Crystal record: Rb2SrCaBr6 (P21/c)

This crystal was built from Rb2SrPbBr6 (P21/c; itself made from CsSrBr3 by substitution) by replacing Pb by Ca.

Structure relaxed by PBE in the program GPAW. Also run on that structure: the hybrid r2SCANh (VASP). Relaxed separately: the machine-learned potential SevenNet-0.

Computing times, on virtual CPUs of a shared server
Method | k-points | One run
PBE (GPAW) | 2×3×2 | 6.5 min on 8 CPUs
r2SCANh (VASP) | 1×2×1 | not given
SevenNet-0 | n/a | 1.3 s on 1 CPU
One run is the wall time to compute the 20-atom cell from scratch, at fixed geometry with those k-points, plus any analysis of its bands, orbitals and charges, which differs between methods.

The formation energy's elemental references include the Br2 molecule.

Property | PBE | r2SCANh | SevenNet-0
Band gap (eV) | 4.50 | 5.81 | n/a
Formation energy (eV/atom) | −2.079 | n/a | −2.095
Volume per atom (Å³) | 38.31 | n/a | 38.19
Bulk modulus (GPa) | n/a | n/a | 16

In PBE the gap is direct; the valence edge is mainly Br p. Local-orbital LDA in the program SIESTA has no result, as its relaxation didn't settle in 14 steps.

At 0 K, SevenNet-0 finds no imaginary vibration in a supercell of 80 atoms.

The crystal is monoclinic (P21/c). Its primitive cell in POSCAR format:
Rb2SrCaBr6
1.0
11.5202 0 0.041
0 7.9876 0
-0.0392 0 8.3268
Br Rb Sr Ca
12 4 2 2
Direct
0.0439 0.2923 0.2102
0.9561 0.7077 0.7898
0.9561 0.7923 0.2898
0.5548 0.6881 0.8073
0.0439 0.2077 0.7102
0.4452 0.3119 0.1927
0.4452 0.1881 0.6927
0.5548 0.8119 0.3073
0.2421 0.5933 0.5257
0.7579 0.4067 0.4743
0.7579 0.0933 0.9743
0.2421 0.9067 0.0257
0.2388 0.0196 0.4346
0.7612 0.9804 0.5654
0.7612 0.5196 0.0654
0.2388 0.4804 0.9346
0.5 0 0
0.5 0.5 0.5
0 0 0
0 0.5 0.5